Monoclinic TaMoIr4Co2 from first principles

TaMoIr4Co2 was modelled from MoIr2Co (Ama2) by making a 1 + 1 superlattice of Mo and Ta (100) planes ({0001} on the underlying hexagonal axes).

How was it computed?
r2SCAN: meta-GGA DFT (VASP), gave the structure
PBEsol: plane-wave DFT (VASP), relaxed for itself
PET-OMat-S: machine-learned potential, relaxed for itself
BEEF-vdW: plane-wave DFT (VASP), at the r2SCAN geometry

Computing times, on virtual CPUs of a shared Intel Xeon server
Method | k-points | One run
r2SCAN (VASP) | 9×8×8 | not given
r2SCAN (GPAW) | 9×8×8 | 7.5 min on 8 CPUs
PBEsol (VASP) | 9×8×8 | not given
BEEF-vdW (VASP) | 9×8×8 | not given
PET-OMat-S | n/a | under 1 s on 1 CPU
One run is the wall time to compute the 8-atom cell from scratch, at fixed geometry with those k-points, plus any analysis of its bands, orbitals and charges, which differs between methods.

The properties listed below are for a state with no moment on Co. BEEF-vdW is a GGA with nonlocal correlation for dispersion forces, fitted with surface chemistry in mind. The density of states is a broadened average over interpolated bands, and can be 20% or more from the value at the Fermi level itself.

What does the calculation predict?
Property | Method and value
Formation energy (eV/atom) | r2SCAN gives −0.343, PBEsol gives −0.396, PET-OMat-S gives −0.393
Volume per atom (Å³) | r2SCAN gives 13.77, PBEsol gives 13.56, PET-OMat-S gives 14.01
Bulk modulus (GPa) | PET-OMat-S gives 285
Density of states within 0.4 eV of E_F (states/eV per atom) | r2SCAN gives 0.66, PBEsol gives 0.68, BEEF-vdW gives 0.72

It has no band gap in r2SCAN, and the states at the Fermi level are mainly Co d and Ir d.

What is known of its stability?
At 0 K, PET-OMat-S finds no imaginary vibration in a supercell of 64 atoms.

Where are the atoms?
The crystal is monoclinic (Pm). Its primitive cell in POSCAR format:
TaMoIr4Co2
1.0
0 0 -4.335
2.69 -4.6778 0
-5.4293 -0.0035 0
Co Ta Mo Ir
2 1 1 4
Direct
0.25 0.8406 0.1605
0.75 0.6779 0.8473
0.25 0.8371 0.6694
0.75 0.1634 0.3275
0.25 0.3516 0.6709
0.75 0.6794 0.321
0.25 0.3406 0.1654
0.75 0.1835 0.8382